Relaxed structures: Cd3Hg2S2Te3

Films of Cd3Hg2S2Te3 with (11-20) faces were cut to different thicknesses. Each has the bulk's composition, and bare surfaces. Indices refer to the conventional cell of the ordered crystal (R3m). The in-plane lattice was held at the bulk's, and all atoms relaxed.

Cd3Hg2S2Te3 (R3m), relaxed in PBEsol:
{"group": "R3m", "cell": {"a": 4.409, "c": 54.08}, "sites": [["Cd", "3a", 0, 0, 0.003], ["Cd", "3a", 0, 0, 0.408], ["Cd", "3a", 0, 0, 0.7997], ["Hg", "3a", 0, 0, 0.1921], ["Hg", "3a", 0, 0, 0.5981], ["S", "3a", 0, 0, 0.4544], ["S", "3a", 0, 0, 0.8464], ["Te", "3a", 0, 0, 0.0545], ["Te", "3a", 0, 0, 0.2443], ["Te", "3a", 0, 0, 0.6496]]}

Cd3Hg2S2Te3 (R3m), relaxed in r2SCAN+D3(BJ):
{"group": "R3m", "cell": {"a": 4.429, "c": 54.226}, "sites": [["Cd", "3a", 0, 0, 0.0029], ["Cd", "3a", 0, 0, 0.4081], ["Cd", "3a", 0, 0, 0.7996], ["Hg", "3a", 0, 0, 0.1921], ["Hg", "3a", 0, 0, 0.598], ["S", "3a", 0, 0, 0.4546], ["S", "3a", 0, 0, 0.8464], ["Te", "3a", 0, 0, 0.0545], ["Te", "3a", 0, 0, 0.2443], ["Te", "3a", 0, 0, 0.6495]]}

The (11-20) surface of Cd3Hg2S2Te3 (R3m), 4.4 Å film, relaxed in r2SCAN:
20
Lattice="18.3562 -0.0063 0 -1.0792 7.6428 0 0 0 15.2045" pbc="T T F"
Te 4.505 2.001 6.107
Te 15.228 3.051 6.075
Te 0.113 6.39 6.073
S 12.035 0.045 6.617
S 7.817 4.856 6.6
Hg 6.964 2.539 7.231
Cd 17.618 3.969 7.201
Hg 2.555 7.199 7.164
Cd 14.315 0.739 7.337
Cd 10.095 5.481 7.362
Cd 10.634 1.66 7.842
Cd 13.775 4.56 7.868
Cd 18.158 0.148 8.004
Hg 3.094 3.378 8.04
Hg 6.424 6.361 7.973
S 8.356 1.035 8.604
S 11.495 3.866 8.588
Te 0.652 2.568 9.132
Te 3.965 5.822 9.098
Te 14.689 6.872 9.129

The (11-20) surface of Cd3Hg2S2Te3 (R3m), 4.4 Å film, relaxed in PBEsol:
20
Lattice="18.2055 0 0 -1.0678 7.5615 0 0 0 15.2045" pbc="T T F"
Te 4.48 1.971 6.123
Te 15.093 3.029 6.082
Te 0.11 6.315 6.083
S 11.928 0.055 6.596
S 7.758 4.821 6.589
Hg 6.926 2.532 7.229
Cd 17.466 3.924 7.206
Hg 2.535 7.112 7.164
Cd 14.19 0.733 7.333
Cd 10.021 5.426 7.357
Cd 10.555 1.645 7.847
Cd 13.656 4.514 7.871
Cd 18 0.144 7.998
Hg 3.069 3.331 8.04
Hg 6.392 6.313 7.976
S 8.291 1.04 8.616
S 11.394 3.836 8.609
Te 0.644 2.534 9.121
Te 3.946 5.752 9.081
Te 14.559 6.809 9.123

The (11-20) surface of Cd3Hg2S2Te3 (R3m), 6.6 Å film, relaxed in r2SCAN:
30
Lattice="18.3562 -0.0063 0 -1.0792 7.6428 0 0 0 17.409" pbc="T T F"
Te -0.054 6.538 6.147
Te 4.527 2.005 6.156
Te 14.889 3.403 6.156
S 11.771 0.232 6.589
S 7.814 4.921 6.556
Cd 14.138 0.862 6.902
Cd 17.513 3.96 6.86
Hg 2.551 7.101 6.851
Hg 7.085 2.573 7.029
Cd 10.162 5.511 7.08
S 8.316 1.056 8.704
Cd 10.859 1.38 8.704
Te 0.714 2.577 8.704
Hg 3.656 2.824 8.704
S 11.368 3.968 8.704
Cd 13.943 4.253 8.704
Te 4.076 5.683 8.704
Hg 6.903 6.049 8.704
Te 14.591 7.034 8.704
Cd -0.919 7.426 8.704
Cd 10.162 5.511 10.329
Hg 7.085 2.573 10.38
Cd 14.138 0.862 10.507
Cd 17.513 3.96 10.549
Hg 2.551 7.101 10.558
S 11.771 0.232 10.82
S 7.814 4.921 10.853
Te 4.527 2.005 11.253
Te 14.889 3.403 11.253
Te -0.054 6.538 11.262

The (11-20) surface of Cd3Hg2S2Te3 (R3m), 6.6 Å film, relaxed in PBEsol:
30
Lattice="18.2055 0 0 -1.0678 7.5615 0 0 0 17.409" pbc="T T F"
Te 4.49 1.997 6.182
Te 14.768 3.376 6.177
Te -0.05 6.467 6.166
S 11.671 0.242 6.592
S 7.745 4.874 6.566
Cd 14.021 0.859 6.936
Cd 17.369 3.924 6.891
Hg 2.537 7.035 6.869
Hg 7.032 2.543 7.057
Cd 10.072 5.462 7.109
S 8.258 1.038 8.704
Cd 10.784 1.365 8.704
Te 0.711 2.526 8.704
Hg 3.591 2.816 8.704
S 11.28 3.926 8.704
Cd 13.831 4.202 8.704
Te 4.05 5.625 8.704
Hg 6.856 5.986 8.704
Te 14.483 6.952 8.704
Cd -0.906 7.319 8.704
Cd 10.072 5.462 10.3
Hg 7.032 2.543 10.352
Cd 14.021 0.859 10.473
Cd 17.369 3.924 10.518
Hg 2.537 7.035 10.54
S 11.671 0.242 10.817
S 7.745 4.874 10.843
Te 4.49 1.997 11.227
Te 14.768 3.376 11.232
Te -0.05 6.467 11.243

The (11-20) surface of Cd3Hg2S2Te3 (R3m), 8.8 Å film, relaxed in r2SCAN:
40
Lattice="18.3562 -0.0063 0 -1.0792 7.6428 0 0 0 19.6135" pbc="T T F"
Te 4.698 1.954 6.01
Te 14.866 3.344 6.023
Te -0.005 6.546 6.015
S 11.788 0.162 6.641
S 7.828 4.822 6.609
Cd 17.412 4.053 6.89
Hg 2.532 7.187 6.948
Cd 14.131 0.876 7.032
Hg 7.103 2.495 7.322
Cd 10.103 5.508 7.356
Hg 3.382 3.238 8.059
Hg 6.669 6.269 8.255
Cd -0.981 7.536 8.446
Cd 13.849 4.304 8.462
Cd 10.825 1.39 8.613
Te 0.647 2.664 8.701
Te 14.579 7.032 8.797
S 8.319 1.035 8.924
S 11.341 3.943 8.87
Te 3.967 5.831 8.899
S 11.881 0.122 10.744
Te 4.506 2.009 10.715
S 7.78 4.857 10.69
Te 15.118 3.21 10.817
Te 0.107 6.486 10.913
Cd 10.286 5.211 11.001
Cd 14.389 0.483 11.151
Cd -0.441 3.715 11.168
Hg 7.209 2.447 11.359
Hg 2.842 7.06 11.554
Cd 10.643 1.687 12.258
Hg 6.563 6.316 12.291
Cd 13.591 4.697 12.582
Cd 17.951 0.232 12.724
Hg 3.072 3.365 12.665
S 8.368 1.001 13.005
S 11.249 3.983 12.973
Te 0.535 2.725 13.598
Te 4.158 5.775 13.603
Te 14.326 7.166 13.591

The (11-20) surface of Cd3Hg2S2Te3 (R3m), 8.8 Å film, relaxed in PBEsol:
40
Lattice="18.2055 0 0 -1.0678 7.5615 0 0 0 19.6135" pbc="T T F"
Te 14.753 3.317 6.048
Te -0.004 6.472 6.037
Te 4.645 1.957 6.057
S 11.684 0.186 6.661
S 7.753 4.807 6.652
Cd 17.276 4.014 6.926
Hg 2.516 7.115 6.951
Cd 14.011 0.882 7.076
Hg 7.045 2.491 7.322
Cd 10.016 5.471 7.384
Hg 3.365 3.112 8.2
Hg 6.645 6.174 8.399
Cd -0.981 7.437 8.45
Cd 13.743 4.265 8.465
Cd 10.75 1.393 8.637
Te 0.627 2.616 8.728
Te 14.459 6.961 8.818
S 8.255 1.054 8.932
S 11.257 3.92 8.876
Te 3.926 5.753 8.89
S 11.791 0.139 10.738
Te 4.46 1.972 10.724
S 7.721 4.835 10.682
Te 14.993 3.18 10.796
Te 0.094 6.397 10.885
Cd 10.216 5.174 10.977
Cd 14.277 0.484 11.148
Hg 7.179 2.393 11.214
Cd -0.447 3.656 11.164
Hg 2.831 6.892 11.414
Cd 10.55 1.69 12.229
Hg 6.511 6.272 12.292
Cd 13.477 4.662 12.537
Cd 17.81 0.233 12.687
Hg 3.05 3.335 12.663
S 8.287 1.026 12.962
S 11.15 3.967 12.952
Te 0.53 2.692 13.576
Te 4.111 5.737 13.557
Te 14.219 7.098 13.566

The (11-20) surface of Cd3Hg2S2Te3 (R3m), 8.8 Å film, relaxed in r2SCAN+D3(BJ):
40
Lattice="18.2558 -0.0044 0 -1.0726 7.5956 0 0 0 19.6135" pbc="T T F"
Te 4.681 1.94 6.003
Te 14.779 3.33 6.014
Te -0.005 6.513 6.01
S 11.716 0.169 6.637
S 7.778 4.797 6.605
Cd 17.314 4.033 6.901
Cd 14.055 0.872 7.044
Hg 2.521 7.142 6.968
Hg 7.07 2.477 7.34
Cd 10.046 5.476 7.365
Hg 3.364 3.219 8.043
Hg 6.629 6.213 8.281
Cd -0.969 7.49 8.442
Cd 13.779 4.275 8.457
Cd 10.768 1.383 8.618
Te 0.645 2.653 8.71
Te 14.504 6.99 8.809
S 8.273 1.028 8.949
S 11.282 3.921 8.879
Te 3.936 5.792 8.923
S 11.818 0.123 10.734
Te 4.473 1.994 10.691
S 7.736 4.825 10.664
Te 15.041 3.192 10.805
Te 0.109 6.451 10.904
Cd 10.232 5.181 10.996
Cd 14.316 0.478 11.157
Cd -0.433 3.692 11.172
Hg 7.165 2.416 11.333
Hg 2.827 7.017 11.571
Cd 10.582 1.678 12.248
Hg 6.534 6.275 12.274
Hg 3.057 3.344 12.646
Cd 13.519 4.669 12.569
Cd 17.85 0.236 12.712
S 8.315 0.999 13.008
S 11.18 3.967 12.977
Te 0.532 2.715 13.604
Te 4.145 5.737 13.61
Te 14.243 7.127 13.599
